Hexagonal LaFe2Pb from first principles

This crystal was built from LaFe2Si (P63/mmc) by replacing Si by Ge, then replacing Ge by Pb.

How was it computed?
PBEsol: plane-wave DFT (VASP), gave the structure
HSE06: hybrid DFT (our DFT code), at the PBEsol geometry

Computing times, on virtual CPUs of a shared AMD EPYC server
Method | k-points | One run
PBEsol (VASP) | 10×10×4 | not given
MGGAC (VASP) | 10×10×4 | not given
r2SCAN (our DFT code) | 10×10×4 | 64 s on 1 CPU
HSE06 (our DFT code) | 8×8×3 | 2.4 min on 8 CPUs
PBEsol+DMFT (w2dynamics) | 10×10×4 | not given
One run is the wall time to compute the 8-atom cell from scratch, at fixed geometry with those k-points, plus any analysis of its bands, orbitals and charges, which differs between methods. DMFT's k-points and times are for primitive cells, which can have fewer atoms, and one run covers its bands and all the iterations of its loop.

The anisotropy is the energy with the spins across an axis, as a mean over such directions, less that with them along it. Here that axis is the crystal's main axis of symmetry. It is the spin-orbit part alone, with no dipolar or shape energy, for a perfectly ordered crystal at 0 K, from the magnetic force theorem on a finer k-mesh than the one listed (in the first method, 17×17×7). In tests on 17 metals, PBEsol gave the measured sign for 16, but came within a factor of two for only 10. HSE06 tends to make a metal's bands too wide and its moments too large, so a GGA is often nearer to measurement. Bulk LaFe2Pb was computed with parallel spins. At its relaxed geometry under PBEsol, the lower of two antiparallel starts ends about 20 meV per magnetic atom higher, and no other order was tried. A review of the runs doubts the magnetocrystalline anisotropy (positive for an easy axis) from LDA (our DFT code), as the result may have an error that comes from the set-up or the analysis.

Where are the atoms?
data_LaFe2Pb
_symmetry_space_group_name_H-M 'P63/mmc'
_symmetry_Int_Tables_number 194
_cell_length_a 4.511
_cell_length_b 4.511
_cell_length_c 9.697
_cell_angle_alpha 90
_cell_angle_beta 90
_cell_angle_gamma 120
loop_
_atom_site_label
_atom_site_fract_x
_atom_site_fract_y
_atom_site_fract_z
Pb1 0 0 0
Fe1 0.6667 0.3333 0.0187
La1 0.3333 0.6667 0.25

What is known of its stability?
At 0 K, PBEsol in our DFT code finds it unstable, with imaginary vibration at the zone centre (down to 56i cm⁻¹). In PBEsol it is unstable against its elements.

What does the calculation predict?
Method | Formation energy (eV/atom) | Spin moment per atom (μB) | Volume per atom (Å³) | Magnetocrystalline anisotropy (positive for an easy axis), in meV/atom
PBEsol | 0.132 | 0.85 | 21.36 | 0.223
HSE06 | n/a | 1.19 | n/a | n/a

It has no band gap in PBEsol, and the states at the Fermi level are mainly Fe d. It has none in HSE06 either. LDA in our DFT code disagrees on the magnetocrystalline anisotropy (positive for an easy axis), giving −0.042 meV/atom. Dynamical mean-field theory (PBEsol+DMFT in w2dynamics; U = 6.6 eV and J = 0.82 eV on Fe d; no 4f states) describes the paramagnet at 600 K. Such results depend on U and J. The paramagnet is a metal whose quasiparticles are damped, so its mass enhancement is rough. It has a mass enhancement of 3.3 and unscreened d moments of up to 1.5 μB.